Relaxed structures: CdTe

In CdTe, every Te atom was replaced by S or Se. Each began in the structure of CdTe, and the atoms and the lattice relaxed within its symmetry.

CdTe (F-43m), relaxed in revPBE+D3(BJ) (SIESTA):
{"group": "F-43m", "cell": {"a": 6.52}, "sites": [["Cd", "4a", 0, 0, 0], ["Te", "4c", 0.25, 0.25, 0.25]]}

CdS (F-43m), relaxed in revPBE+D3(BJ) (SIESTA):
{"group": "F-43m", "cell": {"a": 5.861}, "sites": [["Cd", "4a", 0, 0, 0], ["S", "4c", 0.25, 0.25, 0.25]]}

CdSe (F-43m), relaxed in revPBE+D3(BJ) (SIESTA):
{"group": "F-43m", "cell": {"a": 6.135}, "sites": [["Cd", "4a", 0, 0, 0], ["Se", "4c", 0.25, 0.25, 0.25]]}
